Computed properties of Zn3HgS3Te (Pmm2)

This crystal was modelled from Cd3HgS3Te (Pmm2; itself made from CdS by substitution) by replacing Cd by Zn.

How was it computed?
We optimised the atoms and lattice with plane-wave r2SCAN in our DFT code, keeping the symmetry. We then ran the hybrid HSE06 (VASP) on the result. For comparison we relaxed it with PBEsol (our DFT code) and the machine-learned potential PET-MAD-S 1.6.

Computing times, on virtual CPUs of a shared AMD EPYC server
Method | k-points | One run
r2SCAN (our DFT code) | 10×10×4 | 2.7 min on 1 CPU
PBEsol (our DFT code) | 10×10×4 | 93 s on 1 CPU
MN15-L (VASP) | 10×10×4 | not given
r2SCAN+SOC (our DFT code) | 10×10×4 | 2.6 min on 2 CPUs
HSE06 (VASP) | 5×5×2 | not given
PET-MAD-S 1.6 | n/a | under 1 s on 1 CPU
One run is the wall time to compute the 8-atom cell from scratch, at fixed geometry with those k-points, plus any analysis of its bands, orbitals and charges, which differs between methods.

Spin-orbit coupling is left out of the properties listed below, though the crystal holds Hg and Te. The formation energy's elemental references include the S8 molecule.

Where are the atoms?
The crystal is orthorhombic (Pmm2). Its primitive cell in fractional coordinates:
a, b, c = 4, 4.043, 11.415 Å; α, β, γ = 90°, 90°, 90°
S 0.5 0 0.6489
S 0.5 0 0.0874
S 0 0.5 0.869
Zn 0 0 0.9783
Zn 0.5 0.5 0.7589
Zn 0 0 0.5369
Te 0 0.5 0.3948
Hg 0.5 0.5 0.2257

What does the calculation predict?
Property | r2SCAN | HSE06 | PBEsol | PET-MAD-S 1.6
Band gap (eV) | 0.47 | 0.92 | 0.05 | n/a
Formation energy (eV/atom) | −0.684 | n/a | −0.553 | −0.710
Volume per atom (Å³) | 23.08 | n/a | 22.59 | 23.11
Bulk modulus (GPa) | n/a | n/a | 66 | 63
Shear modulus (GPa) | n/a | n/a | 23 | 24
Debye temperature from elasticity (K) | n/a | n/a | 238 | 245

In r2SCAN the gap is indirect; the valence edge is mainly Te p; the conduction edge is mainly Zn s, Hg s and S s.

What is known of its stability?
At 0 K, r2SCAN finds no imaginary vibration at the zone centre.